Relaxed structures: ZrSnS2Se2

In a sheet of ZrSnS2Se2, a fraction x of the Se atoms was replaced by Te. Every composition used one cell of 12 atoms with 4 of these sites, and the atoms and the in-plane lattice relaxed.

A sheet of Zr2Sn2S4TeSe3, relaxed in PBEsol (VASP):
12
Lattice="3.669 6.6338 0 -7.338 0 0 0 0 16.1684" pbc="T T F"
Te 0 4.216 6.342
Se -5.498 1.351 6.559
Se -1.84 1.351 6.559
Se -3.669 4.281 6.617
Sn 0 6.583 7.938
Sn -3.669 6.595 7.955
Zr -5.476 3.302 8.485
Zr -1.862 3.302 8.485
S -1.825 5.596 9.511
S 1.825 5.596 9.511
S -3.669 2.113 9.686
S 0 2.151 9.665

A sheet of Zr2Sn2S4Te3Se, relaxed in PBEsol (VASP):
12
Lattice="3.7295 6.7541 0 -7.459 0 0 0 0 16.2362" pbc="T T F"
Te -5.54 1.443 6.367
Te -1.919 1.443 6.367
Te 0 4.294 6.467
Se -3.73 4.323 6.73
Sn -3.73 6.679 8.004
Sn 0 6.68 8.119
Zr -5.562 3.4 8.573
Zr -1.897 3.4 8.573
S 0 2.152 9.624
S -1.882 5.668 9.603
S 1.882 5.668 9.603
S -3.73 2.129 9.695

A sheet of ZrSnS2Te2, relaxed in PBEsol (VASP):
12
Lattice="3.7627 6.8121 0 -7.5254 0 0 0 0 16.2701" pbc="T T F"
Te -5.644 1.498 6.408
Te -1.881 1.498 6.408
Te -3.763 4.336 6.522
Te 0 4.336 6.522
Sn -3.763 6.769 8.09
Sn 0 6.769 8.09
Zr -5.644 3.4 8.638
Zr -1.881 3.4 8.638
S -1.881 5.686 9.599
S 1.881 5.686 9.599
S -3.763 2.154 9.708
S 0 2.154 9.708
